Relaxed structures: Nb6WZn

In Nb6WZn, one Zn atom in 4 was replaced by Cu or Ga. All runs used one cell of 32 atoms, in which the atoms and the lattice relaxed.

Nb6WZn (I4/mmm), relaxed in PBEsol:
{"group": "I4/mmm", "cell": {"a": 4.594, "c": 12.811}, "sites": [["Nb", "4e", 0, 0, 0.2491], ["Nb", "8g", 0, 0.5, 0.1236], ["W", "2a", 0, 0, 0], ["Zn", "2b", 0, 0, 0.5]]}

Nb6WZn (I4/mmm), relaxed in r2SCAN+SOC:
{"group": "I4/mmm", "cell": {"a": 4.627, "c": 12.964}, "sites": [["Nb", "4e", 0, 0, 0.2479], ["Nb", "8g", 0, 0.5, 0.1231], ["W", "2a", 0, 0, 0], ["Zn", "2b", 0, 0, 0.5]]}

Cu substituting for Zn in Nb6WZn (I4/mmm), 1 in 4, relaxed in r2SCAN:
{"group": "I4/mmm", "cell": {"a": 6.53, "c": 25.938}, "sites": [["Cu", "2a", 0, 0, 0], ["Nb", "4e", 0, 0, 0.1264], ["Nb", "4e", 0, 0, 0.3744], ["Nb", "8g", 0, 0.5, 0.1235], ["Nb", "16m", 0.2492, 0.2492, 0.0611], ["Nb", "16m", 0.25, 0.25, 0.1883], ["W", "4c", 0, 0.5, 0], ["W", "4e", 0, 0, 0.2503], ["Zn", "2b", 0, 0, 0.5], ["Zn", "4d", 0, 0.5, 0.25]]}

Cu substituting for Zn in Nb6WZn (I4/mmm), 1 in 4, relaxed in PBEsol:
{"group": "I4/mmm", "cell": {"a": 6.487, "c": 25.625}, "sites": [["Cu", "2a", 0, 0, 0], ["Nb", "4e", 0, 0, 0.1259], ["Nb", "4e", 0, 0, 0.375], ["Nb", "8g", 0, 0.5, 0.1241], ["Nb", "16m", 0.2491, 0.2491, 0.0613], ["Nb", "16m", 0.2499, 0.2499, 0.3119], ["W", "4c", 0, 0.5, 0], ["W", "4e", 0, 0, 0.2503], ["Zn", "2b", 0, 0, 0.5], ["Zn", "4d", 0, 0.5, 0.25]]}

Cu substituting for Zn in Nb6WZn (I4/mmm), 1 in 4, relaxed in r2SCAN+SOC:
{"group": "I4/mmm", "cell": {"a": 6.533, "c": 25.925}, "sites": [["Cu", "2a", 0, 0, 0], ["Nb", "4e", 0, 0, 0.1264], ["Nb", "4e", 0, 0, 0.3744], ["Nb", "8g", 0, 0.5, 0.1235], ["Nb", "16m", 0.2491, 0.2491, 0.061], ["Nb", "16m", 0.2499, 0.2499, 0.3117], ["W", "4c", 0, 0.5, 0], ["W", "4e", 0, 0, 0.2503], ["Zn", "2b", 0, 0, 0.5], ["Zn", "4d", 0, 0.5, 0.25]]}

Ga substituting for Zn in Nb6WZn (I4/mmm), 1 in 4, relaxed in r2SCAN:
{"group": "I4/mmm", "cell": {"a": 6.546, "c": 25.923}, "sites": [["Ga", "2a", 0, 0, 0], ["Nb", "4e", 0, 0, 0.1253], ["Nb", "4e", 0, 0, 0.3737], ["Nb", "8g", 0, 0.5, 0.1243], ["Nb", "16m", 0.2497, 0.2497, 0.4382], ["Nb", "16m", 0.2498, 0.2498, 0.1885], ["W", "4c", 0, 0.5, 0], ["W", "4e", 0, 0, 0.2497], ["Zn", "2b", 0, 0, 0.5], ["Zn", "4d", 0, 0.5, 0.25]]}

Ga substituting for Zn in Nb6WZn (I4/mmm), 1 in 4, relaxed in PBEsol:
{"group": "I4/mmm", "cell": {"a": 6.503, "c": 25.605}, "sites": [["Ga", "2a", 0, 0, 0], ["Nb", "4e", 0, 0, 0.1248], ["Nb", "4e", 0, 0, 0.3741], ["Nb", "8g", 0, 0.5, 0.1248], ["Nb", "16m", 0.2498, 0.2498, 0.4379], ["Nb", "16m", 0.2498, 0.2498, 0.1883], ["W", "4c", 0, 0.5, 0], ["W", "4e", 0, 0, 0.2496], ["Zn", "2b", 0, 0, 0.5], ["Zn", "4d", 0, 0.5, 0.25]]}

Ga substituting for Zn in Nb6WZn (I4/mmm), 1 in 4, relaxed in r2SCAN+SOC:
{"group": "I4/mmm", "cell": {"a": 6.549, "c": 25.91}, "sites": [["Ga", "2a", 0, 0, 0], ["Nb", "4e", 0, 0, 0.1253], ["Nb", "4e", 0, 0, 0.3737], ["Nb", "8g", 0, 0.5, 0.1243], ["Nb", "16m", 0.2497, 0.2497, 0.4382], ["Nb", "16m", 0.2498, 0.2498, 0.1885], ["W", "4c", 0, 0.5, 0], ["W", "4e", 0, 0, 0.2497], ["Zn", "2b", 0, 0, 0.5], ["Zn", "4d", 0, 0.5, 0.25]]}
